Relaxed structures: InSiTe3

In a sheet of InSiTe3, one Si atom in 6 was replaced by Al, P or Ga. All runs used one cell of 30 atoms, in which the atoms and the in-plane lattice relaxed.

A sheet of InSiTe3, relaxed in PBEsol:
30
Lattice="0 12.1867 0 -10.554 -6.0934 0 0 0 16.8865" pbc="T T F"
Te -8.236 -4.015 6.556
Te -4.718 -2.078 6.556
Te -8.155 0 6.556
Te -1.119 0 6.556
Te -4.718 2.078 6.556
Te -8.236 4.015 6.556
Te -1.2 4.015 6.556
Te -4.637 6.093 6.556
Te -1.2 8.171 6.556
Si -3.518 0 7.286
Si -7.036 6.093 7.286
Si 0 6.093 7.286
In -7.036 -2.031 8.443
In -7.036 2.031 8.443
In 0 2.031 8.443
In -3.518 4.062 8.443
In -3.518 8.124 8.443
In 0 10.156 8.443
Si -3.518 0 9.6
Si -7.036 6.093 9.6
Si 0 6.093 9.6
Te -9.354 -2.078 10.331
Te -5.917 0 10.331
Te -9.354 2.078 10.331
Te -2.318 2.078 10.331
Te -5.836 4.015 10.331
Te -9.435 6.093 10.331
Te -2.399 6.093 10.331
Te -5.836 8.171 10.331
Te -2.318 10.109 10.331

A sheet of InSiTe3, relaxed in r2SCAN+rVV10:
30
Lattice="0 12.2577 0 -10.6155 -6.1289 0 0 0 16.8865" pbc="T T F"
Te -8.276 -4.052 6.555
Te -4.738 -2.077 6.555
Te -8.217 0 6.555
Te -1.14 0 6.555
Te -4.738 2.077 6.555
Te -8.276 4.052 6.555
Te -1.199 4.052 6.555
Te -4.679 6.129 6.555
Te -1.199 8.206 6.555
Si -3.538 0 7.288
Si -7.077 6.129 7.288
Si 0 6.129 7.288
In -7.077 -2.043 8.443
In -7.077 2.043 8.443
In 0 2.043 8.443
In -3.538 4.086 8.443
In -3.538 8.172 8.443
In 0 10.215 8.443
Si -3.538 0 9.598
Si -7.077 6.129 9.598
Si 0 6.129 9.598
Te -9.416 -2.077 10.331
Te -5.937 0 10.331
Te -9.416 2.077 10.331
Te -2.339 2.077 10.331
Te -5.878 4.052 10.331
Te -9.475 6.129 10.331
Te -2.398 6.129 10.331
Te -5.878 8.206 10.331
Te -2.339 10.181 10.331

Al substituting for Si in a sheet of InSiTe3, 1 in 6, relaxed in r2SCAN:
30
Lattice="0 12.3228 0 -10.6719 -6.1614 0 0 0 16.8865" pbc="T T F"
Te -8.314 -4.084 6.532
Te -4.758 -2.08 6.503
Te -1.156 0 6.503
Te -4.758 2.08 6.503
Te -8.314 4.084 6.532
Te -4.716 6.161 6.532
Te -8.272 0 6.576
Te -1.2 4.083 6.576
Te -1.2 8.239 6.576
Si -3.557 0 7.231
Si -7.115 6.161 7.347
Si 0 6.161 7.316
In -10.648 -4.137 8.444
In -7.102 -2.089 8.444
In -7.102 2.089 8.444
In -10.648 4.136 8.444
In -3.594 4.114 8.444
In -3.594 8.209 8.444
Si -3.557 0 9.542
Si 0 6.161 9.628
Al -7.115 6.161 9.746
Te -9.47 -2.082 10.35
Te -5.957 0 10.284
Te -9.47 2.082 10.35
Te -2.358 2.078 10.284
Te -2.404 6.161 10.35
Te -2.358 10.245 10.284
Te -5.854 3.978 10.363
Te -9.635 6.161 10.363
Te -5.854 8.344 10.363

Al substituting for Si in a sheet of InSiTe3, 1 in 6, relaxed in PBEsol:
30
Lattice="0 12.155 0 -10.5265 -6.0775 0 0 0 16.8865" pbc="T T F"
Te -8.212 -4.01 6.529
Te -4.707 -2.076 6.503
Te -1.112 0 6.503
Te -4.707 2.076 6.503
Te -8.212 4.01 6.529
Te -4.63 6.077 6.529
Te -8.135 0 6.564
Te -1.196 4.006 6.564
Te -1.196 8.149 6.564
Si -3.509 0 7.235
Si 0 6.077 7.317
Si -7.018 6.077 7.366
In -10.507 -4.075 8.434
In -7.007 -2.055 8.434
In -7.007 2.055 8.434
In -10.507 4.075 8.434
In -3.539 4.057 8.434
In -3.539 8.098 8.434
Si -3.509 0 9.546
Si 0 6.077 9.63
Al -7.018 6.077 9.77
Te -9.324 -2.082 10.347
Te -5.905 0 10.293
Te -9.324 2.082 10.347
Te -2.311 2.075 10.293
Te -2.404 6.077 10.347
Te -2.311 10.08 10.293
Te -5.757 3.894 10.374
Te -9.539 6.077 10.374
Te -5.757 8.261 10.374

P substituting for Si in a sheet of InSiTe3, 1 in 6, relaxed in r2SCAN:
30
Lattice="0 12.3742 0 -10.7164 -6.1871 0 0 0 16.8865" pbc="T T F"
Te -4.771 -2.076 6.547
Te -8.313 0 6.514
Te -1.175 0 6.547
Te -4.771 2.076 6.547
Te -1.202 4.106 6.514
Te -1.202 8.268 6.514
Te -8.332 -4.129 6.631
Te -8.332 4.129 6.631
Te -4.768 6.187 6.631
Si -3.572 0 7.277
Si 0 6.187 7.256
Si -7.144 6.187 7.405
In -7.141 -2.018 8.425
In -7.141 2.018 8.425
In -0.04 2.082 8.425
In -3.535 4.1 8.425
In -3.535 8.274 8.425
In -0.04 10.292 8.425
Si -3.572 0 9.59
Si 0 6.187 9.567
P -7.144 6.187 9.692
Te -9.515 -2.081 10.301
Te -5.965 0 10.349
Te -9.515 2.081 10.301
Te -2.376 2.072 10.349
Te -5.924 4.073 10.311
Te -9.586 6.187 10.311
Te -2.403 6.187 10.301
Te -5.924 8.301 10.311
Te -2.376 10.302 10.349

P substituting for Si in a sheet of InSiTe3, 1 in 6, relaxed in PBEsol:
30
Lattice="0 12.2214 0 -10.5841 -6.1107 0 0 0 16.8865" pbc="T T F"
Te -4.724 -2.071 6.544
Te -8.185 0 6.51
Te -1.137 0 6.544
Te -4.724 2.071 6.544
Te -1.2 4.033 6.51
Te -1.2 8.188 6.51
Te -8.239 -4.061 6.635
Te -8.239 4.061 6.635
Te -4.69 6.111 6.635
Si -3.528 0 7.273
Si 0 6.111 7.253
Si -7.056 6.111 7.437
In -7.053 -1.992 8.422
In -7.053 1.992 8.422
In -0.04 2.056 8.422
In -3.491 4.049 8.422
In -3.491 8.173 8.422
In -0.04 10.165 8.422
Si -3.528 0 9.587
Si 0 6.111 9.565
P -7.056 6.111 9.722
Te -9.384 -2.078 10.297
Te -5.914 0 10.349
Te -9.384 2.078 10.297
Te -2.335 2.066 10.349
Te -5.831 3.988 10.309
Te -9.507 6.111 10.309
Te -2.399 6.111 10.297
Te -5.831 8.233 10.309
Te -2.335 10.155 10.349

Ga substituting for Si in a sheet of InSiTe3, 1 in 6, spin-polarized, relaxed in r2SCAN:
30
Lattice="0 12.3069 0 -10.6581 -6.1535 0 0 0 16.8865" pbc="T T F"
Te -8.307 -4.072 6.523
Te -4.751 -2.076 6.506
Te -1.156 0 6.506
Te -4.751 2.076 6.506
Te -8.307 4.072 6.523
Te -4.702 6.153 6.523
Te -8.258 0 6.585
Te -1.2 4.075 6.585
Te -1.2 8.232 6.585
Si -3.553 0 7.246
Si -7.105 6.153 7.299
Si 0 6.153 7.327
In -10.633 -4.137 8.447
In -7.087 -2.09 8.447
In -7.087 2.09 8.447
In -10.633 4.137 8.447
In -3.595 4.106 8.447
In -3.595 8.201 8.447
Si -3.553 0 9.558
Si 0 6.153 9.639
Ga -7.105 6.153 9.654
Te -5.954 0 10.303
Te -2.352 2.079 10.303
Te -2.352 10.228 10.303
Te -9.455 -2.084 10.361
Te -9.455 2.084 10.361
Te -5.855 3.987 10.353
Te -9.607 6.153 10.353
Te -2.407 6.153 10.361
Te -5.855 8.32 10.353

Ga substituting for Si in a sheet of InSiTe3, 1 in 6, spin-polarized, relaxed in PBEsol:
30
Lattice="0 12.1443 0 -10.5172 -6.0721 0 0 0 16.8865" pbc="T T F"
Te -8.208 -4 6.523
Te -4.703 -2.073 6.504
Te -1.112 0 6.504
Te -4.703 2.073 6.504
Te -8.208 4 6.523
Te -4.618 6.072 6.523
Te -8.124 0 6.574
Te -1.196 4 6.574
Te -1.196 8.144 6.574
Si -3.506 0 7.245
Si -7.011 6.072 7.323
Si 0 6.072 7.327
In -10.497 -4.077 8.44
In -6.996 -2.056 8.44
In -6.996 2.056 8.44
In -10.497 4.077 8.44
In -3.541 4.051 8.44
In -3.541 8.093 8.44
Si -3.506 0 9.557
Si 0 6.072 9.64
Ga -7.011 6.072 9.683
Te -5.902 0 10.308
Te -2.307 2.076 10.308
Te -2.307 10.069 10.308
Te -9.314 -2.083 10.357
Te -9.314 2.083 10.357
Te -5.762 3.907 10.362
Te -9.511 6.072 10.362
Te -2.406 6.072 10.357
Te -5.762 8.237 10.362

Ga substituting for Si in a sheet of InSiTe3, 1 in 6, spin-polarized, relaxed in r2SCAN+rVV10:
30
Lattice="0 12.2335 0 -10.5945 -6.1167 0 0 0 16.8865" pbc="T T F"
Te -8.262 -4.04 6.522
Te -4.727 -2.071 6.505
Te -1.14 0 6.505
Te -4.727 2.072 6.505
Te -8.262 4.04 6.522
Te -4.665 6.117 6.522
Te -8.199 0 6.585
Te -1.198 4.043 6.585
Te -1.198 8.191 6.585
Si -3.531 0 7.247
Si -7.063 6.117 7.301
Si 0 6.117 7.33
In -10.57 -4.112 8.446
In -7.046 -2.077 8.446
In -7.046 2.077 8.446
In -10.57 4.112 8.446
In -3.573 4.082 8.446
In -3.573 8.151 8.446
Si -3.531 0 9.557
Si 0 6.117 9.64
Ga -7.063 6.117 9.652
Te -5.928 0 10.304
Te -2.333 2.075 10.304
Te -2.333 10.158 10.304
Te -9.393 -2.081 10.362
Te -9.393 2.081 10.362
Te -5.817 3.958 10.355
Te -9.555 6.117 10.355
Te -2.403 6.117 10.362
Te -5.817 8.275 10.355
